Monoclinic Ge2SnTe2S2 from first principles

Ge2SnTe2S2 was modelled from Ge2SnTe4 (C2/m) by replacing 50% of the Te by S in an ordered pattern.

PBEsol: plane-wave DFT (our DFT code), gave the structure
HSE06: hybrid DFT (our DFT code), relaxed for itself
PET-OMAD-S: machine-learned potential, relaxed for itself
r2SCAN: meta-GGA DFT (our DFT code), relaxed for itself

Computing times, on virtual CPUs of a shared AMD EPYC server
Method | k-points | One run
PBEsol (our DFT code) | 9×6×9 | 2.4 min on 1 CPU
r2SCAN (our DFT code) | 9×6×9 | 2.2 min on 1 CPU
MS1 (VASP) | 9×6×9 | not given
HSE06 (our DFT code) | 9×6×9 | 77 s on 12 CPUs
PET-OMAD-S | n/a | under 1 s on 1 CPU
One run is the wall time to compute the 7-atom cell from scratch, at fixed geometry with those k-points, plus any analysis of its bands, orbitals and charges, which differs between methods.

The formation energy's elemental references include the S8 molecule. HSE06 tends to make a metal's bands too wide and its moments too large, so a GGA is often nearer to measurement. The density of states is a broadened average over interpolated bands, and can be 20% or more from the value at the Fermi level itself.

Property | PBEsol | HSE06 | PET-OMAD-S | r2SCAN
Formation energy (eV/atom) | −0.184 | −0.107 | −0.179 | −0.136
Volume per atom (Å³) | 24.94 | 26.37 | 24.87 | 26.53
Bulk modulus (GPa) | 41 | n/a | 35 | 29
Density of states within 0.4 eV of E_F (states/eV per atom) | 0.37 | 0.26 | n/a | 0.31
Shear modulus (GPa) | 15 | n/a | 15 | 10
Debye temperature from elasticity (K) | 189 | n/a | 186 | 158

It has no band gap in PBEsol, and the states at the Fermi level are mainly Te p and S p. It has none in HSE06 either.

At 0 K, PBEsol finds no imaginary vibration at the zone centre. Its PBEsol energy of mixing from Ge2SnTe4 and Ge2SnS4 in the C2/m structure is +21 meV/atom.

data_Ge2SnTe2S2
_symmetry_space_group_name_H-M 'Cm'
_symmetry_Int_Tables_number 8
_cell_length_a 15.055
_cell_length_b 3.822
_cell_length_c 6.756
_cell_angle_alpha 90
_cell_angle_beta 116.1
_cell_angle_gamma 90
loop_
_atom_site_label
_atom_site_fract_x
_atom_site_fract_y
_atom_site_fract_z
Ge1 0.742 0 0.7752
Ge2 0.2517 0 0.2364
Sn1 0.9873 0 0.9314
Te1 0.8846 0 0.2342
S1 0.1459 0 0.8283
Te2 0.6236 0 0.2998
S2 0.365 0 0.6947